Relaxed structures: Rb4Si2GeCS2

A uniaxial stress strained Rb4Si2GeCS2 along [100]. Positive strain is tensile. Indices refer to the conventional cell of the ordered crystal (Cm). The atoms and the rest of the lattice relaxed, so that the only stress is the imposed one.

Rb4Si2GeCS2 (Cm), relaxed in PBE (VASP):
{"group": "Cm", "cell": {"a": 14.436, "b": 5.956, "c": 7.415, "beta": 114.34}, "sites": [["C", "2a", 0.0712, 0, 0.6711], ["Ge", "2a", 0.1079, 0.5, 0.0031], ["Rb", "2a", 0.142, 0, 0.2359], ["Rb", "2a", 0.1493, 0.5, 0.5451], ["Rb", "2a", 0.3143, 0, 0.8914], ["Rb", "2a", 0.379, 0.5, 0.2874], ["S", "2a", 0.3998, 0.5, 0.8258], ["S", "2a", 0.4059, 0, 0.5233], ["Si", "4b", 0.0153, 0.225, 0.7585]]}

Rb4Si2GeCS2 (Cm), +0.8% uniaxial strain along [100], relaxed in PBE (VASP):
{"group": "Cm", "cell": {"a": 14.552, "b": 5.959, "c": 7.408, "beta": 114.66}, "sites": [["C", "2a", 0.071, 0, 0.6726], ["Ge", "2a", 0.1075, 0.5, 0.0044], ["Rb", "2a", 0.1428, 0, 0.2364], ["Rb", "2a", 0.1484, 0.5, 0.5463], ["Rb", "2a", 0.3154, 0, 0.8907], ["Rb", "2a", 0.3786, 0.5, 0.2868], ["S", "2a", 0.3996, 0.5, 0.8233], ["S", "2a", 0.4062, 0, 0.5222], ["Si", "4b", 0.0152, 0.2251, 0.7587]]}

Rb4Si2GeCS2 (Cm), +1.6% uniaxial strain along [100], relaxed in PBE (VASP):
{"group": "Cm", "cell": {"a": 14.667, "b": 5.962, "c": 7.404, "beta": 115.0}, "sites": [["C", "2a", 0.0709, 0, 0.6744], ["Ge", "2a", 0.107, 0.5, 0.0058], ["Rb", "2a", 0.1441, 0, 0.2368], ["Rb", "2a", 0.1473, 0.5, 0.5474], ["Rb", "2a", 0.3166, 0, 0.8899], ["Rb", "2a", 0.3783, 0.5, 0.286], ["S", "2a", 0.3992, 0.5, 0.8206], ["S", "2a", 0.4066, 0, 0.5211], ["Si", "4b", 0.015, 0.2251, 0.759]]}

Rb4Si2GeCS2 (Cm), +2.4% uniaxial strain along [100], relaxed in PBE (VASP):
{"group": "Cm", "cell": {"a": 14.783, "b": 5.965, "c": 7.4, "beta": 115.33}, "sites": [["C", "2a", 0.0706, 0, 0.6762], ["Ge", "2a", 0.1064, 0.5, 0.0071], ["Rb", "2a", 0.1454, 0, 0.2373], ["Rb", "2a", 0.1463, 0.5, 0.5486], ["Rb", "2a", 0.318, 0, 0.8894], ["Rb", "2a", 0.3779, 0.5, 0.2853], ["S", "2a", 0.3989, 0.5, 0.8179], ["S", "2a", 0.4069, 0, 0.5199], ["Si", "4b", 0.0148, 0.2252, 0.7592]]}

Rb4Si2GeCS2 (Cm), +2.4% uniaxial strain along [100], other dimensions held, relaxed in PBE (VASP):
{"group": "Cm", "cell": {"a": 14.783, "b": 5.956, "c": 7.445, "beta": 114.85}, "sites": [["C", "2a", 0.0703, 0, 0.6749], ["Ge", "2a", 0.1066, 0.5, 0.0045], ["Rb", "2a", 0.1443, 0, 0.2337], ["Rb", "2a", 0.1471, 0.5, 0.549], ["Rb", "2a", 0.3165, 0, 0.8869], ["Rb", "2a", 0.3787, 0.5, 0.2884], ["S", "2a", 0.3996, 0.5, 0.8206], ["S", "2a", 0.4073, 0, 0.5235], ["Si", "4b", 0.0148, 0.2252, 0.7592]]}
